Crystal record: LiTlCl2 (Pmn21)

LiTlCl2 was derived from LiAgF2 (Pmn21) by replacing F by Cl, then replacing Ag by Tl.

We optimised the atoms and lattice with plane-wave PBE in VASP, keeping the symmetry. We then ran the hybrid HSE06@PBE (GPAW) on the result. For comparison we relaxed it with the machine-learned potential PET-OMat-S.

Computing times, on virtual CPUs of a shared server
Method | k-points | One run
PBE (VASP) | 7×4×4 | not given
HSE06@PBE (GPAW) | 4×2×2 | 66 s on 2 CPUs
PET-OMat-S | n/a | under 1 s on 1 CPU
One run is the wall time to compute the 8-atom cell from scratch, at fixed geometry with those k-points, plus any analysis of its bands, orbitals and charges, which differs between methods.

An atom moved by 1.1 Å as the cell relaxed, so its bonds may not be those that it was built with. Spin-orbit coupling is left out of the properties listed below, though the crystal holds Tl. In PBE, the valence edge lies off the points of symmetry and was only roughly located, which at times puts the hole mass 10% or more off.

The crystal is orthorhombic (Pmn21). Its primitive cell in POSCAR format:
LiTlCl2
1.0
4.124 0 0
0 8.2784 0
0 0 6.4911
Li Cl Tl
2 4 2
Direct
0 0.6023 0.1097
0.5 0.3977 0.6097
0 0.4518 0.8
0 0.8863 0.0497
0.5 0.5482 0.3
0.5 0.1137 0.5497
0 0.8396 0.5617
0.5 0.1604 0.0617

Property | Method and value
Band gap (eV) | PBE gives 3.63, HSE06@PBE gives 4.47
Formation energy (eV/atom) | PBE gives −1.429, PET-OMat-S gives −1.555
Volume per atom (Å³) | PBE gives 27.70, PET-OMat-S gives 27.67
Bulk modulus (GPa) | PET-OMat-S gives 18
Harmonic-mean hole mass (m_e) | PBE gives 1.37

In PBE the gap is indirect; the valence edge is mainly Cl p and Tl s; the conduction edge is mainly Tl p. In GPAW, PBE gives a harmonic-mean hole mass of 1.23 m_e. With 9×5×6 k-points in place of 7×4×4, PBE gives a harmonic-mean hole mass of 1.24 m_e.

At 0 K, PET-OMat-S finds no imaginary vibration in a supercell of 32 atoms.